Magnetic moments of Ca2LaMn4O8 (Amm2)

The starting structure is that of Ba2PrCu4O8 (Cmmm), with Cu replaced by Mn, Ba replaced by Ca, and Pr replaced by La.

VASP relaxed the atoms and the lattice in PBE+U, with PBE PAW potentials (O, Ca_pv, Mn_pv, La), a 520 eV cutoff, Gaussian smearing of 0.05 eV, U = 3.9 eV on Mn d and 5×6×5 k-points along the computed cell's own vectors. r2SCAN was run once at that geometry, with no U, from the same starting spins. The spins are collinear and spin–orbit coupling is left out, so no moment has an orbital part. An atom's moment is the part within a sphere round it, so the atoms' moments needn't add up to the cell's. In a test, such moments on V to Ni lay typically 0.2 to 0.4 μB from measured ordered moments. In a test, a search of spin orders like the one below ended with antiparallel spins for three in four known antiferromagnets, and with parallel ones for seven in eight ferromagnets.

Computing times, on virtual CPUs of a shared Intel Xeon server
Method | k-points | Work | Runs | Total CPU time
PBE+U (VASP) | 5×6×5 | 1 cell of 15 atoms, relaxed | 19 | 8.1 h
r2SCAN (VASP) | 5×6×5 | 1 cell of 15 atoms, fixed geometry | 1 | 68 min
A total includes any relaxation, mostly from another method's geometry, and further runs for band edges, spin states, other properties or references, whose cells and meshes can differ.

A machine-learned potential finds that the relaxed structure, once disturbed, distorts and gains about 117 meV per atom or more. The relaxed crystal lies within 0.1 Å of the higher symmetry Cmmm. In a test of crystals so near a higher symmetry, about one in twenty had stopped over 1 meV per atom short of its minimum. In a metal, r2SCAN tends to overstate moments. The PBE+U formation energy is against the pure elements, each relaxed by the same method but with no U on Mn. It includes the fitted corrections of Wang et al. (2021) that the Materials Project uses: −0.687 eV for each O and −1.668 eV for each Mn. In a test on known compounds, such values lay typically 0.05 eV per atom from measured enthalpies, and over 0.18 in one case of ten. It doesn't show whether the crystal is stable against other compounds.

The crystal is orthorhombic, Amm2 (No. 38), with a = 3.755 Å, b = 4.148 Å, c = 27.515 Å. These and the sites are of the conventional cell, and the computed one has 15 atoms.

Element | Site | Position | Spin moment in PBE+U (μB) | Spin moment in r2SCAN (μB)
O | 2a | 0, 0, 0.2860 | 0.00 | 0.06
O | 2a | 0, 0, 0.7116 | 0.00 | 0.05
O | 2a | 0, 0, 0.4351 | 0.00 | 0.04
O | 2a | 0, 0, 0.5632 | 0.00 | −0.04
O | 2b | 1/2, 0, 0.9484 | 0.01 | 0.06
O | 2b | 1/2, 0, 0.0503 | −0.01 | −0.06
O | 2a | 0, 0, 0.8566 | 0.03 | 0.10
O | 2a | 0, 0, 0.1438 | −0.04 | −0.04
Ca | 2b | 1/2, 0, 0.3649 | 0.01 | 0.00
Ca | 2b | 1/2, 0, 0.6399 | 0.00 | 0.00
Mn | 2a | 0, 0, 0.9298 | 4.27 | 4.09
Mn | 2a | 0, 0, 0.0705 | −4.28 | −4.08
Mn | 2a | 0, 0, 0.7860 | 4.36 | 4.12
Mn | 2a | 0, 0, 0.2132 | 4.20 | 3.94
La | 2b | 1/2, 0, 0.5006 | 0.00 | 0.00

Net spin moment of the 15-atom cell: PBE+U gives 8.93 μB, r2SCAN gives 8.60 μB
Formation energy: PBE+U gives −2.458 eV/atom
Volume: PBE+U gives 14.29 Å³ per atom

In PBE+U the state given has antiparallel spins that don't cancel, and no gap or one of under 0.1 eV. Its spins started with sizes of 5 μB on Mn. The crystal was first relaxed from a start with parallel spins, and two other patterns of signs were then tried at that geometry. The lower lay 6 meV per atom of Mn below the first state, so it was relaxed in its turn and is the one given. The first had parallel spins, with a net moment of 18.27 μB for this cell. So small a difference leaves the true order open. The relaxation kept the symmetry of the atoms and their starting spins. Any distortions of under 0.02 Å were then averaged out. The crystal started in the space group Cmmm and ended in Amm2. That change may belong to this one state at 0 K, and need not be seen in a sample.